Relaxed structures: WCrGe2Si2

In WCrGe2Si2, one Si atom in 12 (next to 3 Cr, 5 Ge and 2 W) was replaced by Ni, Ga or As. All runs used one cell of 36 atoms, in which the atoms and the lattice relaxed.

Ni substituting for Si (next to 3 Cr, 5 Ge and 2 W) in WCrGe2Si2 (Amm2), 1 in 12, spin-polarized, relaxed in PBE:
{"group": "Imm2", "cell": {"a": 9.11, "b": 13.683, "c": 8.007}, "sites": [["Cr", "2a", 0, 0, 0.7447], ["Cr", "2b", 0, 0.5, 0.231], ["Cr", "4d", 0, 0.1657, 0.2458], ["Cr", "4d", 0, 0.3276, 0.7506], ["Ge", "2a", 0, 0, 0.4192], ["Ge", "2b", 0, 0.5, 0.8987], ["Ge", "4c", 0.2344, 0.5, 0.4169], ["Ge", "4d", 0, 0.1641, 0.9187], ["Ge", "4d", 0, 0.3431, 0.4235], ["Ge", "8e", 0.2495, 0.1673, 0.413], ["Ni", "2b", 0, 0.5, 0.5797], ["Si", "2a", 0, 0, 0.0868], ["Si", "4c", 0.2496, 0.5, 0.0893], ["Si", "4d", 0, 0.1677, 0.5887], ["Si", "4d", 0, 0.3336, 0.0875], ["Si", "8e", 0.248, 0.3345, 0.5914], ["W", "4c", 0.2449, 0, 0.2481], ["W", "8e", 0.2499, 0.1669, 0.746]]}

Ga substituting for Si (next to 3 Cr, 5 Ge and 2 W) in WCrGe2Si2 (Amm2), 1 in 12, relaxed in PBE:
{"group": "Imm2", "cell": {"a": 9.148, "b": 13.729, "c": 7.99}, "sites": [["Cr", "2a", 0, 0, 0.7459], ["Cr", "2b", 0, 0.5, 0.2382], ["Cr", "4d", 0, 0.1671, 0.2456], ["Cr", "4d", 0, 0.3297, 0.7493], ["Ga", "2b", 0, 0.5, 0.5817], ["Ge", "2a", 0, 0, 0.4189], ["Ge", "2b", 0, 0.5, 0.913], ["Ge", "4c", 0.2488, 0, 0.9117], ["Ge", "4d", 0, 0.167, 0.9186], ["Ge", "4d", 0, 0.3314, 0.4164], ["Ge", "8e", 0.25, 0.1669, 0.4128], ["Si", "2a", 0, 0, 0.0889], ["Si", "4c", 0.2488, 0.5, 0.089], ["Si", "4d", 0, 0.166, 0.5901], ["Si", "4d", 0, 0.3338, 0.0878], ["Si", "8e", 0.2486, 0.3341, 0.5906], ["W", "4c", 0.245, 0, 0.2489], ["W", "8e", 0.2499, 0.3333, 0.2462]]}

As substituting for Si (next to 3 Cr, 5 Ge and 2 W) in WCrGe2Si2 (Amm2), 1 in 12, relaxed in PBE:
{"group": "Imm2", "cell": {"a": 9.162, "b": 13.751, "c": 7.983}, "sites": [["As", "2b", 0, 0.5, 0.5872], ["Cr", "2a", 0, 0, 0.7444], ["Cr", "2b", 0, 0.5, 0.2433], ["Cr", "4d", 0, 0.1659, 0.2451], ["Cr", "4d", 0, 0.3325, 0.7449], ["Ge", "2a", 0, 0, 0.4188], ["Ge", "2b", 0, 0.5, 0.9237], ["Ge", "4c", 0.2424, 0, 0.9097], ["Ge", "4d", 0, 0.1672, 0.9181], ["Ge", "4d", 0, 0.3284, 0.4153], ["Ge", "8e", 0.2498, 0.3335, 0.9121], ["Si", "2a", 0, 0, 0.0917], ["Si", "4c", 0.2494, 0.5, 0.0897], ["Si", "4d", 0, 0.1659, 0.5903], ["Si", "4d", 0, 0.3335, 0.0897], ["Si", "8e", 0.2492, 0.1671, 0.0897], ["W", "4c", 0.2495, 0, 0.2462], ["W", "8e", 0.2499, 0.3334, 0.2464]]}
